Relaxed structures: LaFI2

In LaFI2, every I atom was replaced by Cl or Br. Each began in the structure of LaFI2, and the atoms and the lattice relaxed within its symmetry.

LaFI2 (R3m), relaxed in HSE06+D3 (VASP):
{"group": "R3m", "cell": {"a": 4.284, "c": 24.144}, "sites": [["F", "3a", 0, 0, 0.6667], ["I", "3a", 0, 0, 0.2416], ["I", "3a", 0, 0, 0.425], ["La", "3a", 0, 0, 0]]}

LaFI2 (R3m), relaxed in rev-vdW-DF2 (VASP):
{"group": "R3m", "cell": {"a": 4.278, "c": 23.505}, "sites": [["F", "3a", 0, 0, 0.6666], ["I", "3a", 0, 0, 0.2385], ["I", "3a", 0, 0, 0.4282], ["La", "3a", 0, 0, 0]]}

LaFI2 (R3m), relaxed in r2SCAN+D3(BJ) (VASP):
{"group": "R3m", "cell": {"a": 4.282, "c": 23.673}, "sites": [["F", "3a", 0, 0, 0.3333], ["I", "3a", 0, 0, 0.5727], ["I", "3a", 0, 0, 0.7606], ["La", "3a", 0, 0, 0]]}

LaFI2 (R3m), relaxed in SCAN+rVV10 (VASP):
{"group": "R3m", "cell": {"a": 4.278, "c": 23.711}, "sites": [["F", "3a", 0, 0, 0.6666], ["I", "3a", 0, 0, 0.2393], ["I", "3a", 0, 0, 0.4274], ["La", "3a", 0, 0, 0]]}

LaFI2 (R3m), relaxed in vdW-DF-cx (SIESTA):
{"group": "R3m", "cell": {"a": 4.279, "c": 23.359}, "sites": [["F", "3a", 0, 0, 0.3334], ["I", "3a", 0, 0, 0.5716], ["I", "3a", 0, 0, 0.7617], ["La", "3a", 0, 0, 0]]}

LaFCl2 (R3m), relaxed in rev-vdW-DF2 (VASP) (doubtful: two programs disagree under rev-vdW-DF2):
{"group": "R3m", "cell": {"a": 4.167, "c": 18.919}, "sites": [["Cl", "3a", 0, 0, 0.2396], ["Cl", "3a", 0, 0, 0.427], ["F", "3a", 0, 0, 0.6666], ["La", "3a", 0, 0, 0.0002]]}

LaFCl2 (R3m), relaxed in SCAN+rVV10 (VASP):
{"group": "R3m", "cell": {"a": 4.156, "c": 19.003}, "sites": [["Cl", "3a", 0, 0, 0.5734], ["Cl", "3a", 0, 0, 0.76], ["F", "3a", 0, 0, 0.3334], ["La", "3a", 0, 0, 0.9998]]}

LaFCl2 (R3m), relaxed in vdW-DF-cx (SIESTA):
{"group": "R3m", "cell": {"a": 4.179, "c": 18.837}, "sites": [["Cl", "3a", 0, 0, 0.573], ["Cl", "3a", 0, 0, 0.7604], ["F", "3a", 0, 0, 0.3334], ["La", "3a", 0, 0, 0.9998]]}

LaFBr2 (R3m), relaxed in HSE06+D3 (VASP):
{"group": "R3m", "cell": {"a": 4.206, "c": 21.464}, "sites": [["Br", "3a", 0, 0, 0.2422], ["Br", "3a", 0, 0, 0.4244], ["F", "3a", 0, 0, 0.6666], ["La", "3a", 0, 0, 0]]}

LaFBr2 (R3m), relaxed in rev-vdW-DF2 (VASP):
{"group": "R3m", "cell": {"a": 4.207, "c": 20.955}, "sites": [["Br", "3a", 0, 0, 0.2395], ["Br", "3a", 0, 0, 0.4272], ["F", "3a", 0, 0, 0.6666], ["La", "3a", 0, 0, 0]]}

LaFBr2 (R3m), relaxed in r2SCAN+D3(BJ) (VASP):
{"group": "R3m", "cell": {"a": 4.204, "c": 21.031}, "sites": [["Br", "3a", 0, 0, 0.5734], ["Br", "3a", 0, 0, 0.76], ["F", "3a", 0, 0, 0.3334], ["La", "3a", 0, 0, 0]]}

LaFBr2 (R3m), relaxed in SCAN+rVV10 (VASP):
{"group": "R3m", "cell": {"a": 4.197, "c": 21.005}, "sites": [["Br", "3a", 0, 0, 0.5731], ["Br", "3a", 0, 0, 0.7603], ["F", "3a", 0, 0, 0.3334], ["La", "3a", 0, 0, 0]]}

LaFBr2 (R3m), relaxed in vdW-DF-cx (SIESTA):
{"group": "R3m", "cell": {"a": 4.213, "c": 20.88}, "sites": [["Br", "3a", 0, 0, 0.2395], ["Br", "3a", 0, 0, 0.4272], ["F", "3a", 0, 0, 0.6666], ["La", "3a", 0, 0, 0]]}

LaFBr2 (R3m), held on the lattice of LaFI2, relaxed in HSE06+D3 (VASP):
{"group": "R3m", "cell": {"a": 4.284, "c": 24.101}, "sites": [["Br", "3a", 0, 0, 0.253], ["Br", "3a", 0, 0, 0.4137], ["F", "3a", 0, 0, 0.6667], ["La", "3a", 0, 0, 0]]}

LaFBr2 (R3m), held on the lattice of LaFI2, relaxed in rev-vdW-DF2 (VASP):
{"group": "R3m", "cell": {"a": 4.278, "c": 23.506}, "sites": [["Br", "3a", 0, 0, 0.5836], ["Br", "3a", 0, 0, 0.7498], ["F", "3a", 0, 0, 0.3333], ["La", "3a", 0, 0, 0]]}

LaFBr2 (R3m), held on the lattice of LaFI2, relaxed in r2SCAN+D3(BJ) (VASP):
{"group": "R3m", "cell": {"a": 4.282, "c": 23.665}, "sites": [["Br", "3a", 0, 0, 0.2512], ["Br", "3a", 0, 0, 0.4155], ["F", "3a", 0, 0, 0.6667], ["La", "3a", 0, 0, 0]]}

LaFBr2 (R3m), held on the lattice of LaFI2, relaxed in SCAN+rVV10 (VASP):
{"group": "R3m", "cell": {"a": 4.278, "c": 23.708}, "sites": [["Br", "3a", 0, 0, 0.5847], ["Br", "3a", 0, 0, 0.7487], ["F", "3a", 0, 0, 0.3333], ["La", "3a", 0, 0, 0]]}

LaFBr2 (R3m), held on the lattice of LaFI2, relaxed in vdW-DF-cx (SIESTA):
{"group": "R3m", "cell": {"a": 4.279, "c": 23.36}, "sites": [["Br", "3a", 0, 0, 0.5834], ["Br", "3a", 0, 0, 0.75], ["F", "3a", 0, 0, 0.3333], ["La", "3a", 0, 0, 0]]}
